Computed properties of Y5Sc4In4 (I4/m)

The starting structure is a calculated one from the Alexandria database (agm005711614).

r2SCAN: meta-GGA DFT (our DFT code), gave the structure
HSE06: hybrid DFT (our DFT code), at the r2SCAN geometry
PBEsol: plane-wave DFT (our DFT code), relaxed for itself
MACE-MPA-0: machine-learned potential, relaxed for itself

Computing times, on virtual CPUs of a shared AMD EPYC server
Method | k-points | One run
r2SCAN (our DFT code) | 6×6×6 | 50 s on 2 CPUs
r2SCAN (VASP) | 6×6×6 | not given
PBEsol (our DFT code) | 6×6×6 | 83 s on 1 CPU
r2SCAN+D3(BJ) (our DFT code) | 6×6×6 | 80 s on 1 CPU
HSE06 (our DFT code) | 6×6×6 | 53 s on 16 CPUs
MACE-MPA-0 | n/a | under 1 s on 1 CPU
One run is the wall time to compute the 13-atom cell from scratch, at fixed geometry with those k-points, plus any analysis of its bands, orbitals and charges, which differs between methods.

HSE06 tends to make a metal's bands too wide and its moments too large, so a GGA is often nearer to measurement. The density of states is a broadened average over interpolated bands, and can be 20% or more from the value at the Fermi level itself.

data_Y5Sc4In4
_symmetry_space_group_name_H-M 'I4/m'
_symmetry_Int_Tables_number 87
_cell_length_a 12.25
_cell_length_b 12.25
_cell_length_c 4.754
_cell_angle_alpha 90
_cell_angle_beta 90
_cell_angle_gamma 90
loop_
_atom_site_label
_atom_site_fract_x
_atom_site_fract_y
_atom_site_fract_z
Sc1 0.4206 0.0998 0
Y1 0 0 0
Y2 0.3063 0.3846 0
In1 0.0759 0.2481 0

Formation energy (eV/atom): r2SCAN gives −0.448, PBEsol gives −0.369, MACE-MPA-0 gives −0.343
Volume per atom (Å³): r2SCAN gives 27.44, PBEsol gives 26.19, MACE-MPA-0 gives 27.23
Bulk modulus (GPa): PBEsol gives 57
Density of states within 0.4 eV of E_F (states/eV per atom): r2SCAN gives 0.98, HSE06 gives 0.68, PBEsol gives 1.12
Shear modulus (GPa): PBEsol gives 21
Highest phonon at Γ (cm⁻¹): PBEsol gives 222, MACE-MPA-0 gives 183

It has no band gap in r2SCAN, and the states at the Fermi level are mainly Y d and Sc d. It has none in HSE06 either.

At 0 K, PBEsol finds no imaginary vibration at the zone centre, though MACE-MPA-0 finds almost no stiffness against one strain.